Relaxed structures: CaMgAsO4F

In CaMgAsO4F, every Ca atom was replaced by Sr or Cd. Each began in the structure of CaMgAsO4F, and the atoms and the lattice relaxed within its symmetry.

SrMgAsO4F (C2/c), relaxed in PBEsol:
{"group": "C2/c", "cell": {"a": 6.846, "b": 9.174, "c": 7.154, "beta": 112.8}, "sites": [["As", "4e", 0, 0.3152, 0.25], ["F", "4e", 0, 0.0737, 0.75], ["Mg", "4a", 0, 0, 0], ["O", "8f", 0.107, 0.211, 0.1162], ["O", "8f", 0.1802, 0.428, 0.4198], ["Sr", "4e", 0, 0.3347, 0.75]]}

CdMgAsO4F (C2/c), relaxed in PBEsol:
{"group": "C2/c", "cell": {"a": 6.601, "b": 8.858, "c": 7.145, "beta": 113.64}, "sites": [["As", "4e", 0, 0.321, 0.25], ["Cd", "4e", 0, 0.3365, 0.75], ["F", "4e", 0, 0.0845, 0.75], ["Mg", "4a", 0, 0, 0], ["O", "8f", 0.1222, 0.2123, 0.127], ["O", "8f", 0.177, 0.4405, 0.4258]]}

SrMgAsO4F (C2/c), held on the lattice of CaMgAsO4F, relaxed in r2SCAN:
{"group": "C2/c", "cell": {"a": 6.698, "b": 8.944, "c": 7.066, "beta": 113.42}, "sites": [["As", "4e", 0, 0.3132, 0.25], ["F", "4e", 0, 0.0719, 0.75], ["Mg", "4a", 0, 0, 0], ["O", "8f", 0.1086, 0.2096, 0.1162], ["O", "8f", 0.1825, 0.4258, 0.4261], ["Sr", "4e", 0, 0.3361, 0.75]]}

SrMgAsO4F (C2/c), held on the lattice of CaMgAsO4F, relaxed in PBEsol:
{"group": "C2/c", "cell": {"a": 6.701, "b": 8.941, "c": 7.075, "beta": 113.5}, "sites": [["As", "4e", 0, 0.3136, 0.25], ["F", "4e", 0, 0.0735, 0.75], ["Mg", "4a", 0, 0, 0], ["O", "8f", 0.1101, 0.2099, 0.1157], ["O", "8f", 0.1823, 0.4272, 0.4278], ["Sr", "4e", 0, 0.3363, 0.75]]}
